Tetragonal LaY2AlN from first principles

LaY2AlN was derived from La3AlN (Pm-3m) by replacing 66.7% of the La by Y in an ordered pattern.

We optimised the atoms and lattice with plane-wave PBEsol in Quantum ESPRESSO, keeping the symmetry. For comparison we relaxed it with the machine-learned potential PET-OMAD-S.

Computing times, on virtual CPUs of a shared Intel Xeon server
Method | k-points | One run
PBEsol (Quantum ESPRESSO) | 8×8×8 | 2.9 min on 2 CPUs
r2SCAN (VASP) | 8×8×8 | not given
HSE06 (VASP) | 6×6×6 | not given
PET-OMAD-S | n/a | under 1 s on 1 CPU
One run is the wall time to compute the 5-atom cell from scratch, at fixed geometry with those k-points, plus any analysis of its bands, orbitals and charges, which differs between methods. HSE06 (VASP) takes its exact exchange from every second k-point along each axis.

The thermal expansion is from quasi-harmonic theory to first order, for the perfect crystal. Against 85 measured crystals, PBEsol's mean coefficient was typically 8% off in insulators and 12% in metals, mostly too low, and one time in ten a quarter off or more. The phonons were computed in supercells, with k-meshes of their own and a smearing of 0.3 eV. The heat capacity is that of harmonic phonons and any free electrons at the static lattice, with the work of expansion. Against 97 measured crystals, PBEsol's heat capacity was typically 1.5% off, and one time in ten 5% or more.

The crystal is tetragonal (P4/mmm). Its primitive cell in JSON:
{"lattice_angstrom": [[4.7625, 0.0, 0.0], [0.0, 4.7625, 0.0], [0.0, 0.0, 4.9919]], "species": ["N", "Al", "Y", "Y", "La"], "fractional": [[0.5, 0.5, 0.5], [0.0, 0.0, 0.0], [0.0, 0.5, 0.5], [0.5, 0.0, 0.5], [0.5, 0.5, 0.0]]}

At 0 K, PBEsol finds no imaginary vibration at the zone centre, though PET-OMAD-S finds it unstable, with imaginary vibration in a supercell of 40 atoms (down to 33i cm⁻¹).

Property | PBEsol | PET-OMAD-S
Formation energy (eV/atom) | −0.917 | −0.853
Volume per atom (Å³) | 22.64 | 22.81
Mean linear thermal expansion coefficient at 300 K (10⁻⁶/K) | 7.85 | n/a
Heat capacity at constant pressure at 300 K (J/(K·mol of atoms)) | 23.5 | n/a

It has no band gap in PBEsol, and the states at the Fermi level are mainly Y d and La d. It has none in HSE06 either.